Relaxed structures: SiGe2N4

In SiGe2N4, one Ge atom in 8 (site 6 of 8) was replaced by Al or In. All runs used one cell of 28 atoms, in which the atoms and the lattice relaxed.

SiGe2N4 (P1), relaxed in PBEsol (GPAW):
28
Lattice="-0.032 0.0044 -5.8653 4.0305 -7.0123 0.0273 -8.0968 -0.0205 -0.0441" pbc="T T T"
N -4.011 -2.408 -5.091
Ge -3.812 -0.604 -4.766
Si -2.662 -3.445 -4.718
Ge -5.725 -3.02 -4.744
N 2.715 -4.816 -4.506
N -1.341 -2.33 -4.461
N -5.592 -0.14 -4.475
N -2.869 -4.284 -3.194
N -2.934 -0.257 -3.184
N -6.343 -2.42 -3.067
Ge -4.418 -5.285 -3.026
Ge -1.367 -1.196 -3.003
Si -6.381 -0.658 -3
N -8.017 -0.075 -3.022
N 0.038 -4.588 -2.139
Ge 0.23 -6.392 -1.804
Ge -1.685 -4.009 -1.797
Si 1.411 -3.577 -1.757
N -1.534 -6.968 -1.605
N 2.673 -4.785 -1.494
N -1.401 -2.215 -1.502
N 1.102 -6.652 -0.19
N 1.233 -2.706 -0.244
Si 2.624 -5.809 -0.055
N -2.3 -4.589 -0.135
Ge -0.361 -1.773 -0.063
N 3.932 -6.955 -0.02
Ge -2.4 -6.43 -0.039

Al substituting for Ge (site 6 of 8) in SiGe2N4 (P1), 1 in 8, spin-polarized, relaxed in PBEsol (GPAW):
28
Lattice="-0.0471 0.0068 -5.8539 4.0395 -7.0143 0.0406 -8.1277 -0.0279 -0.0647" pbc="T T T"
N -4.037 -2.422 -5.094
Ge -5.759 -3.032 -4.75
Ge -3.838 -0.613 -4.771
Si -2.684 -3.473 -4.71
N 2.675 -4.826 -4.479
N -1.379 -2.31 -4.463
N -5.627 -0.164 -4.487
N -2.902 -4.277 -3.195
N -2.97 -0.271 -3.182
N -6.374 -2.431 -3.073
Ge -4.429 -5.263 -3.039
Ge -1.392 -1.197 -2.985
Si -6.406 -0.669 -3.005
N -8.057 -0.074 -3.045
N 0.033 -4.578 -2.125
Ge 0.211 -6.375 -1.799
Al -1.715 -4.018 -1.808
Si 1.409 -3.596 -1.751
N -1.555 -6.973 -1.6
N 2.691 -4.786 -1.475
N -1.373 -2.225 -1.508
N 1.1 -6.662 -0.192
N 1.24 -2.717 -0.236
N -2.311 -4.586 -0.135
Ge -0.359 -1.783 -0.073
N 3.951 -6.953 0.005
Ge -2.405 -6.402 -0.03
Si 2.617 -5.81 -0.048

In substituting for Ge (site 6 of 8) in SiGe2N4 (P1), 1 in 8, spin-polarized, relaxed in PBEsol (GPAW):
28
Lattice="-0.0911 0.0253 -5.9348 4.0587 -7.0455 0.0931 -8.1843 -0.0383 -0.1255" pbc="T T T"
Ge -2.528 -6.45 -5.909
N -4.141 -2.396 -5.24
Si -2.802 -3.431 -4.814
Ge -5.854 -3.032 -4.831
Ge -3.894 -0.603 -4.849
N -5.683 -0.142 -4.555
N 2.576 -4.836 -4.522
N -1.445 -2.319 -4.543
N -3.157 -4.23 -3.345
Ge -4.581 -5.326 -3.153
N -3.01 -0.32 -3.243
N -8.121 -0.069 -3.17
N -6.41 -2.421 -3.12
Ge -1.392 -1.193 -3.061
Si -6.463 -0.649 -3.068
N 0.205 -4.658 -2.207
In -1.763 -4.115 -1.907
Ge 0.234 -6.447 -1.776
Si 1.469 -3.59 -1.72
N -1.584 -6.955 -1.604
N -1.359 -2.124 -1.522
N 2.741 -4.803 -1.44
N 1.117 -6.717 -0.159
N 1.252 -2.72 -0.2
Ge -0.355 -1.778 -0.06
Si 2.639 -5.845 -0.016
N -2.368 -4.668 -0.019
N 3.972 -6.984 0.087
